Relaxed structures: SnNi2Se3

In SnNi2Se3, a fraction x of the Se atoms was replaced by S. Every composition used one cell of 12 atoms with 6 of these sites, and the atoms and the lattice relaxed.

SnNi2Se3 (P-3m1), relaxed in PBEsol (our DFT code):
{"group": "P-3m1", "cell": {"a": 7.082, "c": 5.057}, "sites": [["Ni", "1a", 0, 0, 0], ["Ni", "3e", 0, 0.5, 0], ["Se", "6i", 0.171, 0.342, 0.2364], ["Sn", "2d", "1/3", "2/3", 0.6677]]}

SnNi2Se3 (P-3m1), relaxed in GAM (VASP):
{"group": "P-3m1", "cell": {"a": 7.395, "c": 5.407}, "sites": [["Ni", "1a", 0, 0, 0], ["Ni", "3e", 0, 0.5, 0], ["Se", "6i", 0.1742, 0.3484, 0.2128], ["Sn", "2d", "1/3", "2/3", 0.6528]]}

SnNi2Se3 (P-3m1), relaxed in HSE06 (our DFT code):
{"group": "P-3m1", "cell": {"a": 7.107, "c": 5.256}, "sites": [["Ni", "1a", 0, 0, 0], ["Ni", "3e", 0, 0.5, 0], ["Se", "6i", 0.1729, 0.3458, 0.2283], ["Sn", "2d", "1/3", "2/3", 0.6447]]}

SnNi2Se2S (C2/m), relaxed in r2SCAN (our DFT code):
{"group": "C2/m", "cell": {"a": 11.943, "b": 7.138, "c": 5.19, "beta": 90.64}, "sites": [["Ni", "2a", 0, 0, 0], ["Ni", "2b", 0, 0.5, 0], ["Ni", "4e", 0.25, 0.25, 0], ["S", "4i", 0.1741, 0, 0.1961], ["Se", "8j", 0.0839, 0.2603, 0.7574], ["Sn", "4i", 0.174, 0.5, 0.3555]]}

SnNi2Se2S (C2/m), relaxed in HSE06 (our DFT code) (doubtful: it relaxed to a cell whose proportions differ from the given one's by over 8%):
{"group": "C2/m", "cell": {"a": 11.703, "b": 7.279, "c": 5.441, "beta": 91.38}, "sites": [["Ni", "2a", 0, 0, 0], ["Ni", "2b", 0, 0.5, 0], ["Ni", "4e", 0.25, 0.25, 0], ["S", "4i", 0.1746, 0, 0.1697], ["Se", "8j", 0.0818, 0.2693, 0.762], ["Sn", "4i", 0.1768, 0.5, 0.4044]]}

Sn2Ni4SeS5 (Cm), relaxed in r2SCAN (our DFT code):
{"group": "Cm", "cell": {"a": 12.072, "b": 6.77, "c": 5.115, "beta": 90.75}, "sites": [["Ni", "2a", 0.0037, 0, 0.9911], ["Ni", "2a", 0.4998, 0, 0.0003], ["Ni", "4b", 0.2491, 0.2425, 0.9973], ["S", "2a", 0.1756, 0, 0.757], ["S", "4b", 0.0888, 0.2573, 0.2102], ["S", "4b", 0.4111, 0.2406, 0.7871], ["Se", "2a", 0.3278, 0.5, 0.2453], ["Sn", "2a", 0.1594, 0.5, 0.6315], ["Sn", "2a", 0.3357, 0, 0.3857]]}

SnNi2S3 (P-3m1), spin-polarized, relaxed in GAM (VASP) (doubtful):
{"group": "P-3m1", "cell": {"a": 7.079, "c": 5.68}, "sites": [["Ni", "1a", 0, 0, 0], ["Ni", "3e", 0, 0.5, 0], ["S", "6i", 0.18, 0.36, 0.1875], ["Sn", "2d", "1/3", "2/3", 0.5226]]}

SnNi2S3 (P-3m1), spin-polarized, relaxed in r2SCAN (our DFT code) (doubtful):
{"group": "P-3m1", "cell": {"a": 6.895, "c": 5.073}, "sites": [["Ni", "1a", 0, 0, 0], ["Ni", "3e", 0, 0.5, 0], ["S", "6i", 0.1769, 0.3537, 0.2211], ["Sn", "2d", "1/3", "2/3", 0.6115]]}

SnNi2S3 (P-3m1), spin-polarized, relaxed in HSE06 (our DFT code) (doubtful):
{"group": "P-3m1", "cell": {"a": 6.926, "c": 5.349}, "sites": [["Ni", "1a", 0, 0, 0], ["Ni", "3e", 0, 0.5, 0], ["S", "6i", 0.1789, 0.3578, 0.2083], ["Sn", "2d", "1/3", "2/3", 0.5653]]}

SnNi2S3 (P-3m1), spin-polarized, relaxed in HSE12s (our DFT code) (doubtful):
{"group": "P-3m1", "cell": {"a": 7.023, "c": 5.678}, "sites": [["Ni", "1a", 0, 0, 0], ["Ni", "3e", 0, 0.5, 0], ["S", "6i", 0.179, 0.358, 0.1991], ["Sn", "2d", "1/3", "2/3", 0.514]]}
